Computed properties of Sr2CuPBi (P21/m)

Sr2CuPBi was derived from Sr2ZnPBi (P21/m) by replacing Zn by Cu.

Structure relaxed by r2SCAN in our DFT code. Relaxed separately: PBEsol (our DFT code), the machine-learned potential MACE-MPA-0 and the hybrid HISS (our DFT code).

Computing times, on virtual CPUs of a shared Intel Xeon server
Method | k-points | One run
r2SCAN (our DFT code) | 4×7×4 | 2.5 min on 1 CPU
r2SCAN (VASP) | 4×7×4 | not given
PBEsol (our DFT code) | 4×7×4 | 2 min on 1 CPU
r2SCAN+SOC (our DFT code) | 4×7×4 | 3.5 min on 2 CPUs
HSE06 (VASP) | 3×4×2 | not given
HISS (our DFT code) | 4×7×4 | 1.7 min on 6 CPUs
MACE-MPA-0 | n/a | under 1 s on 1 CPU
One run is the wall time to compute the 10-atom cell from scratch, at fixed geometry with those k-points, plus any analysis of its bands, orbitals and charges, which differs between methods.

The formation energy's elemental references include orthorhombic P. HISS tends to make a metal's bands too wide and its moments too large, so a GGA is often nearer to measurement. HISS is a doubly range-separated hybrid on PBE, with exact exchange only at middle range. The density of states is a broadened average over interpolated bands, and can be 20% or more from the value at the Fermi level itself.

Monoclinic, P21/m (No. 11), with a = 7.490 Å, b = 4.348 Å, c = 9.672 Å, β = 108.2°
P 2e (0.177, 1/4, 0.180)
Cu 2e (0.482, 1/4, 0.253)
Sr 2e (0.217, 3/4, 0.400), 2e (0.766, 1/4, 0.024)
Bi 2e (0.302, 1/4, 0.704)

Formation energy (eV/atom): r2SCAN gives −0.847, PBEsol gives −0.707, MACE-MPA-0 gives −0.720
Volume per atom (Å³): r2SCAN gives 29.92, PBEsol gives 28.73, MACE-MPA-0 gives 30.65, HISS gives 30.31
Bulk modulus (GPa): PBEsol gives 37, MACE-MPA-0 gives 27
Density of states at E_F (states/eV per atom): r2SCAN gives 0.57, PBEsol gives 0.59, HISS gives 0.36
Shear modulus (GPa): PBEsol gives 15, MACE-MPA-0 gives 14
Debye temperature from elasticity (K): PBEsol gives 177, MACE-MPA-0 gives 175
Highest phonon at Γ (cm⁻¹): PBEsol gives 377, MACE-MPA-0 gives 336

It has no band gap in r2SCAN. It has none in HISS either.

At 0 K, PBEsol finds no imaginary vibration at the zone centre.